Relaxed structures: MgZn3S2Te2

The amount of As in MgZn3S2Te2 was varied, by putting it in place of one Te atom (next to 2 Mg and 2 Zn) in cells of 32 and 16 atoms. In each cell the atoms and the lattice relaxed.

MgZn3S2Te2 (Pm), relaxed in r2SCAN+D3(BJ)-ATM (our DFT code):
{"group": "Pm", "cell": {"a": 6.643, "b": 4.069, "c": 7.221, "beta": 90.44}, "sites": [["Mg", "1a", 0.4693, 0, 0.3666], ["S", "1a", 0.3785, 0, 0.689], ["S", "1b", 0.8805, 0.5, 0.8216], ["Te", "1a", 0.8808, 0, 0.3445], ["Te", "1b", 0.3686, 0.5, 0.14], ["Zn", "1a", 0.0204, 0, 0.6912], ["Zn", "1b", 0.5237, 0.5, 0.8113], ["Zn", "1b", 0.978, 0.5, 0.1356]]}

MgZn3S2Te2 (Pm), relaxed in LDA (CP2K):
{"group": "Pm", "cell": {"a": 6.583, "b": 4.026, "c": 7.156, "beta": 90.47}, "sites": [["Mg", "1a", 0.4714, 0, 0.3654], ["S", "1a", 0.3778, 0, 0.6922], ["S", "1b", 0.88, 0.5, 0.8213], ["Te", "1a", 0.884, 0, 0.3458], ["Te", "1b", 0.3664, 0.5, 0.1374], ["Zn", "1a", 0.0209, 0, 0.694], ["Zn", "1b", 0.5243, 0.5, 0.8092], ["Zn", "1b", 0.9753, 0.5, 0.1347]]}

As substituting for Te (next to 2 Mg and 2 Zn) in MgZn3S2Te2 (Pm), 12.5% As, spin-polarized, relaxed in r2SCAN (our DFT code):
32
Lattice="-6.6479 0 -7.2699 6.6856 0 -7.306 -6.6667 -7.9963 0.0181" pbc="T T T"
As -4.196 -5.997 -13.604
Te -7.413 -7.963 -12.043
Mg -3.521 -4.192 -11.901
S -4.129 -7.985 -9.557
S -4.129 -4.009 -9.557
S -10.796 -7.992 -9.547
Zn -6.522 -7.987 -9.517
Zn -6.522 -4.007 -9.517
Zn 0.163 -4.003 -9.544
Zn -3.17 -1.994 -8.671
Zn 3.497 -2.004 -8.689
Zn -3.143 -5.997 -8.626
S -0.774 -5.997 -8.571
S -0.789 -2.001 -8.573
Zn -9.883 -5.997 -8.475
S -7.47 -5.997 -8.545
Zn -6.791 -5.997 -6.302
Te -4.195 -5.997 -6.251
Zn 0.08 -5.997 -6.347
Te 2.474 -2.105 -6.281
Zn -6.795 -1.986 -6.295
Zn -0.129 -2.012 -6.313
Te -4.193 -1.893 -6.263
Te -0.765 -4.032 -4.773
Te -0.795 -0.004 -4.768
Te -7.462 -3.994 -4.75
Mg -10.207 -7.803 -4.594
Mg -3.504 -3.956 -4.599
Mg 3.163 -0.042 -4.617
S -4.148 -4.003 -2.277
Zn -6.523 -7.992 -2.238
S -0.808 -1.998 -1.285

As substituting for Te (next to 2 Mg and 2 Zn) in MgZn3S2Te2 (Pm), 12.5% As, spin-polarized, relaxed in PBEsol (our DFT code):
32
Lattice="-6.5842 0 -7.2485 6.6291 0 -7.2914 -6.6066 -7.9132 0.0215" pbc="T T T"
As -4.138 -5.935 -13.573
Te -7.331 -7.875 -12.006
Mg -3.517 -4.146 -11.871
S -10.692 -7.905 -9.492
Zn -6.456 -7.905 -9.488
S -4.088 -7.905 -9.521
Zn -6.456 -3.964 -9.488
S -4.088 -3.965 -9.521
Zn 0.169 -3.96 -9.519
Zn -3.128 -1.976 -8.656
Zn 3.479 -1.981 -8.677
Zn -3.105 -5.935 -8.624
S -0.76 -5.935 -8.555
S -0.774 -1.98 -8.554
S -7.394 -5.935 -8.522
Zn -9.774 -5.935 -8.444
Zn 0.09 -5.935 -6.35
Zn -6.737 -5.935 -6.286
Te -4.154 -5.935 -6.257
Te 2.459 -2.061 -6.284
Zn -6.733 -1.967 -6.284
Zn -0.126 -1.99 -6.305
Te -4.148 -1.895 -6.262
Te -0.747 -3.995 -4.758
Te -7.393 -3.948 -4.726
Te -0.786 -0.008 -4.747
Mg -10.146 -7.723 -4.58
Mg -3.486 -3.924 -4.564
Mg 3.121 -0.033 -4.585
Zn -6.46 -7.909 -2.227
S -4.108 -3.965 -2.243
S -0.796 -1.976 -1.284

As substituting for Te (next to 2 Mg and 2 Zn) in MgZn3S2Te2 (Pm), 12.5% As, spin-polarized, relaxed in r2SCAN+D3(BJ)-ATM (our DFT code):
32
Lattice="-6.6148 0 -7.2434 6.6546 0 -7.2815 -6.6347 -7.9553 0.0191" pbc="T T T"
As -4.171 -5.966 -13.558
Te -7.379 -7.921 -11.997
Mg -3.506 -4.173 -11.857
S -10.741 -7.952 -9.509
Zn -6.489 -7.947 -9.484
S -4.108 -7.945 -9.523
Zn -6.489 -3.986 -9.484
S -4.108 -3.988 -9.523
Zn 0.165 -3.982 -9.508
Zn 3.484 -1.993 -8.662
Zn -3.124 -5.966 -8.601
Zn -3.15 -1.985 -8.643
S -7.434 -5.966 -8.515
S -0.768 -5.966 -8.541
S -0.783 -1.991 -8.543
Zn -9.828 -5.966 -8.446
Zn -6.76 -5.966 -6.279
Zn 0.079 -5.966 -6.324
Te 2.466 -2.097 -6.261
Zn -6.762 -1.976 -6.271
Zn -0.127 -2.002 -6.291
Te -4.172 -5.966 -6.234
Te -4.168 -1.881 -6.242
Te -0.765 -4.012 -4.754
Te -7.426 -3.973 -4.727
Te -0.791 -0.005 -4.746
Mg -10.161 -7.759 -4.576
Mg -3.494 -3.936 -4.581
Mg 3.141 -0.042 -4.6
S -4.127 -3.981 -2.266
Zn -6.489 -7.951 -2.227
S -0.803 -1.987 -1.281

As substituting for Te (next to 2 Mg and 2 Zn) in MgZn3S2Te2 (Pm), 25% As, relaxed in r2SCAN (our DFT code):
16
Lattice="-6.653 -3.9153 0.0137 6.653 -3.9153 -0.0137 -0.0139 3.9153 7.3224" pbc="T T T"
Zn 0.077 -5.873 0.925
As -4.213 -1.958 0.986
Zn -0.138 -1.958 0.951
Te 2.451 -1.958 1.009
Te -0.798 -3.94 2.532
Te -0.798 0.025 2.532
Mg 3.107 -4.055 2.677
Mg -3.546 -3.775 2.691
S -4.164 0.001 5.025
S 2.489 -0.001 5.011
Zn 0.117 -3.919 5.061
Zn 0.117 0.004 5.061
Zn -3.192 -1.958 5.943
S -0.821 -1.958 6.044
S -0.849 1.958 6.045
Zn 3.397 -1.958 6.1

As substituting for Te (next to 2 Mg and 2 Zn) in MgZn3S2Te2 (Pm), 25% As, relaxed in PBEsol (our DFT code):
16
Lattice="-6.5962 -3.878 0.017 6.5962 -3.878 -0.017 -0.0174 3.878 7.3004" pbc="T T T"
Zn 0.064 -5.817 0.912
As 2.422 -5.817 0.947
Zn -0.139 -1.939 0.947
Te 2.437 -1.939 0.995
Te -0.788 -3.907 2.53
Te -0.788 0.029 2.53
Mg 3.059 -4.025 2.679
Mg -3.537 -3.731 2.696
Zn 0.115 -3.881 5.044
S -4.131 0.005 5.03
Zn 0.115 0.003 5.044
S 2.465 -0.005 5.013
Zn -3.163 -1.939 5.921
S -0.817 -1.939 6.021
S -0.839 1.939 6.026
Zn 3.384 -1.939 6.067

As substituting for Te (next to 2 Mg and 2 Zn) in MgZn3S2Te2 (Pm), 25% As, relaxed in r2SCAN+D3(BJ)-ATM (our DFT code):
16
Lattice="-6.6227 -3.8936 0.0143 6.6227 -3.8936 -0.0143 -0.0145 3.8936 7.2963" pbc="T T T"
Zn 0.075 -5.84 0.92
Zn -0.14 -1.947 0.947
As -4.19 -1.947 0.98
Te 2.442 -1.947 1.005
Te -0.797 -3.92 2.526
Te -0.797 0.026 2.526
Mg 3.088 -4.035 2.67
Mg -3.535 -3.752 2.684
Zn 0.118 -3.897 5.042
S -4.145 0.003 5.009
Zn 0.118 0.004 5.042
S 2.477 -0.003 4.994
Zn -3.175 -1.947 5.921
S -0.818 -1.947 6.023
S -0.846 1.947 6.021
Zn 3.386 -1.947 6.075

As substituting for Te (next to 2 Mg and 2 Zn) in MgZn3S2Te2 (Pm), 25% As, relaxed in HSE06 (our DFT code):
16
Lattice="-6.6782 -3.9289 0.0113 6.6782 -3.9289 -0.0113 -0.0112 3.9289 7.363" pbc="T T T"
Zn 0.059 -5.893 0.937
As 2.446 -5.893 0.977
Zn -0.15 -1.964 0.965
Te 2.46 -1.964 1.023
Te -0.803 -3.954 2.549
Te -0.803 0.025 2.549
Mg 3.129 -4.07 2.697
Mg -3.549 -3.788 2.709
S -4.174 -0.001 5.043
S 2.505 0.001 5.031
Zn 0.119 -3.933 5.083
Zn 0.119 0.004 5.083
Zn -3.201 -1.964 5.976
S -0.819 -1.964 6.077
Zn 3.418 -1.964 6.124
S -0.843 1.964 6.081

As substituting for Te (next to 2 Mg and 2 Zn) in MgZn3S2Te2 (Pm), 25% As, relaxed in LDA (CP2K):
16
Lattice="-6.5579 -3.8523 0.0145 6.5579 -3.8523 -0.0145 -0.0147 3.8523 7.2402" pbc="T T T"
Zn 0.05 -5.778 0.905
As 2.395 -5.778 0.928
Zn -0.142 -1.926 0.939
Te 2.415 -1.926 0.981
Te -0.779 -3.879 2.518
Te -0.779 0.027 2.518
Mg 3.043 -4.007 2.643
Mg -3.515 -3.698 2.658
Zn 0.123 -3.855 5.016
S -4.105 0.006 4.998
Zn 0.123 0.003 5.016
S 2.453 -0.006 4.983
Zn -3.136 -1.926 5.864
S -0.811 -1.926 5.972
Zn 3.377 -1.926 6.007
S -0.831 1.926 5.976
